Computed properties of CoRhNi6Cu6 (Pm)

This crystal was derived from CoNi3Cu3 (R3m; itself made from Ni by substitution) by replacing 50% of the Co by Rh in an ordered pattern.

We optimised the atoms and lattice with plane-wave PBEsol in GPAW, keeping the symmetry. For comparison we relaxed it with the machine-learned potential PET-OMat-S and r2SCAN (VASP).

Computing times, on virtual CPUs of a shared Intel Xeon server
Method | k-points | One run
PBEsol (GPAW) | 12×7×2 | 22 min on 8 CPUs
r2SCAN (VASP) | 12×7×2 | not given
r2SCAN-L (VASP) | 12×7×2 | not given
PET-OMat-S | n/a | under 1 s on 1 CPU
One run is the wall time to compute the 14-atom cell from scratch, at fixed geometry with those k-points, plus any analysis of its bands, orbitals and charges, which differs between methods.

The density of states is a broadened average over interpolated bands, and can be 20% or more from the value at the Fermi level itself. The spins were started parallel, and another order may lie lower.

Formation energy (eV/atom): PBEsol gives 0.032, PET-OMat-S gives 0.028
Spin moment per atom (μB): PBEsol gives 0.39, r2SCAN gives 0.48
Volume per atom (Å³): PBEsol gives 11.12, PET-OMat-S gives 11.46, r2SCAN gives 11.27
Bulk modulus (GPa): PET-OMat-S gives 166
Density of states within 0.4 eV of E_F (states/eV per atom): PBEsol gives 1.02, r2SCAN gives 0.82

It has no band gap in PBEsol, and the states at the Fermi level are mainly Ni d.

At 0 K, PET-OMat-S finds no imaginary vibration at the zone centre. In PBEsol it is unstable against its elements.

The crystal is monoclinic (Pm). Its primitive cell in POSCAR format:
CoRhNi6Cu6
1.0
2.5133 0 0
0 -4.3219 0.0116
0 1.4793 -14.3305
Rh Co Ni Cu
1 1 6 6
Direct
0 0.0002 0.995
0.5 0.4991 0.9923
0 0.858 0.5756
0.5 0.3576 0.5754
0.5 0.0724 0.7132
0 0.5718 0.7129
0 0.2903 0.8521
0.5 0.7825 0.851
0 0.709 0.1425
0.5 0.2157 0.1451
0.5 0.9273 0.2883
0 0.4289 0.2891
0 0.1434 0.4336
0.5 0.6438 0.434